Relaxed structures: BaSrRu2O6

In BaSrRu2O6, every Sr atom was replaced by Ca or Pb. Each began in the structure of BaSrRu2O6, and the atoms and the lattice relaxed within its symmetry.

BaCaRu2O6 (Imm2), spin-polarized, relaxed in LDA:
{"group": "Imm2", "cell": {"a": 5.506, "b": 7.655, "c": 5.5}, "sites": [["Ba", "2b", 0, 0.5, 0.9993], ["Ca", "2a", 0, 0, 0.02], ["O", "2a", 0, 0, 0.5951], ["O", "2b", 0, 0.5, 0.4523], ["O", "8e", 0.2344, 0.2099, 0.2337], ["Ru", "4d", 0, 0.2504, 0.4993]]}

BaPbRu2O6 (Imm2), spin-polarized, relaxed in LDA:
{"group": "Imm2", "cell": {"a": 5.551, "b": 7.758, "c": 5.579}, "sites": [["Ba", "2b", 0, 0.5, 0.0014], ["O", "2a", 0, 0, 0.556], ["O", "2b", 0, 0.5, 0.4631], ["O", "8e", 0.2408, 0.2213, 0.2411], ["Pb", "2a", 0, 0, 0.0143], ["Ru", "4d", 0, 0.2502, 0.5005]]}

BaCaRu2O6 (Imm2), held on the lattice of BaSrRu2O6, spin-polarized, relaxed in LDA:
{"group": "Imm2", "cell": {"a": 5.508, "b": 7.783, "c": 5.548}, "sites": [["Ba", "2b", 0, 0.5, 0.9997], ["Ca", "2a", 0, 0, 0.0201], ["O", "2a", 0, 0, 0.5929], ["O", "2b", 0, 0.5, 0.4527], ["O", "8e", 0.2352, 0.2105, 0.234], ["Ru", "4d", 0, 0.2507, 0.4993]]}
